Relaxed structures: Fe2Pt3Ni3

A uniaxial stress strained Fe2Pt3Ni3 along [010]. Positive strain is tensile. The atoms and the rest of the lattice relaxed, so that the only stress is the imposed one.

Fe2Pt3Ni3 (Cmmm), -3% uniaxial strain along [010], spin-polarized, relaxed in PBE (VASP):
{"group": "Cmmm", "cell": {"a": 7.379, "b": 7.67, "c": 3.691}, "sites": [["Fe", "4i", 0, 0.2601, 0], ["Ni", "2c", 0, 0.5, 0.5], ["Ni", "4g", 0.2412, 0.5, 0], ["Pt", "2d", 0, 0, 0.5], ["Pt", "4f", 0.25, 0.25, 0.5]]}

Fe2Pt3Ni3 (Cmmm), -1.5% uniaxial strain along [010], spin-polarized, relaxed in PBE (VASP):
{"group": "Cmmm", "cell": {"a": 7.493, "b": 7.627, "c": 3.667}, "sites": [["Fe", "4i", 0, 0.2609, 0], ["Ni", "2c", 0, 0.5, 0.5], ["Ni", "4g", 0.2413, 0.5, 0], ["Pt", "2d", 0, 0, 0.5], ["Pt", "4f", 0.25, 0.25, 0.5]]}

Fe2Pt3Ni3 (Cmmm), +1.5% uniaxial strain along [010], spin-polarized, relaxed in PBE (VASP):
{"group": "Cmmm", "cell": {"a": 7.551, "b": 7.721, "c": 3.623}, "sites": [["Fe", "4g", 0.2376, 0.5, 0], ["Ni", "2c", 0, 0.5, 0.5], ["Ni", "4i", 0, 0.2589, 0], ["Pt", "2d", 0, 0, 0.5], ["Pt", "4f", 0.25, 0.25, 0.5]]}

Fe2Pt3Ni3 (Cmmm), +3% uniaxial strain along [010], spin-polarized, relaxed in PBE (VASP):
{"group": "Cmmm", "cell": {"a": 7.52, "b": 7.836, "c": 3.603}, "sites": [["Fe", "4g", 0.2371, 0.5, 0], ["Ni", "2c", 0, 0.5, 0.5], ["Ni", "4i", 0, 0.2593, 0], ["Pt", "2d", 0, 0, 0.5], ["Pt", "4f", 0.25, 0.25, 0.5]]}

Fe2Pt3Ni3 (Cmmm), +3% uniaxial strain along [010], other dimensions held, spin-polarized, relaxed in PBE (VASP):
{"group": "Cmmm", "cell": {"a": 7.587, "b": 7.836, "c": 3.645}, "sites": [["Fe", "4g", 0.2376, 0.5, 0], ["Ni", "2c", 0, 0.5, 0.5], ["Ni", "4i", 0, 0.2592, 0], ["Pt", "2d", 0, 0, 0.5], ["Pt", "4f", 0.25, 0.25, 0.5]]}
